Relaxed structures: NiPS3

A uniaxial stress strained NiPS3 along [100]. Positive strain is tensile. Indices refer to the conventional cell of the ordered crystal (C2/m). The atoms and the rest of the lattice relaxed, so that the only stress is the imposed one.

NiPS3 (C2/m), +1% uniaxial strain along [100], spin-polarized, not the ground state, relaxed in PBE+D3(BJ) (VASP):
{"group": "C2/m", "cell": {"a": 5.82, "b": 9.946, "c": 6.452, "beta": 107.75}, "sites": [["Ni", "4g", 0, 0.3329, 0], ["P", "4i", 0.0608, 0, 0.1763], ["S", "4i", 0.2389, 0.5, 0.246], ["S", "8j", 0.2429, 0.3259, 0.7543]]}

NiPS3 (C2/m), +2% uniaxial strain along [100], spin-polarized, not the ground state, relaxed in PBE+D3(BJ) (VASP):
{"group": "C2/m", "cell": {"a": 5.878, "b": 9.92, "c": 6.449, "beta": 108.05}, "sites": [["Ni", "4g", 0, 0.333, 0], ["P", "4i", 0.0613, 0, 0.1766], ["S", "4i", 0.2417, 0.5, 0.2459], ["S", "8j", 0.2427, 0.3258, 0.7545]]}

NiPS3 (C2/m), +3% uniaxial strain along [100], spin-polarized, not the ground state, relaxed in PBE+D3(BJ) (VASP):
{"group": "C2/m", "cell": {"a": 5.935, "b": 9.895, "c": 6.447, "beta": 108.35}, "sites": [["Ni", "4g", 0, 0.333, 0], ["P", "4i", 0.0618, 0, 0.1769], ["S", "4i", 0.2445, 0.5, 0.2458], ["S", "8j", 0.2426, 0.3256, 0.7547]]}

NiPS3 (C2/m), +3% uniaxial strain along [100], other dimensions held, spin-polarized, not the ground state, relaxed in PBE+D3(BJ) (VASP):
{"group": "C2/m", "cell": {"a": 5.936, "b": 9.972, "c": 6.471, "beta": 107.94}, "sites": [["Ni", "4g", 0, 0.333, 0], ["P", "4i", 0.0604, 0, 0.1758], ["S", "4i", 0.2424, 0.5, 0.2442], ["S", "8j", 0.2451, 0.3263, 0.7564]]}
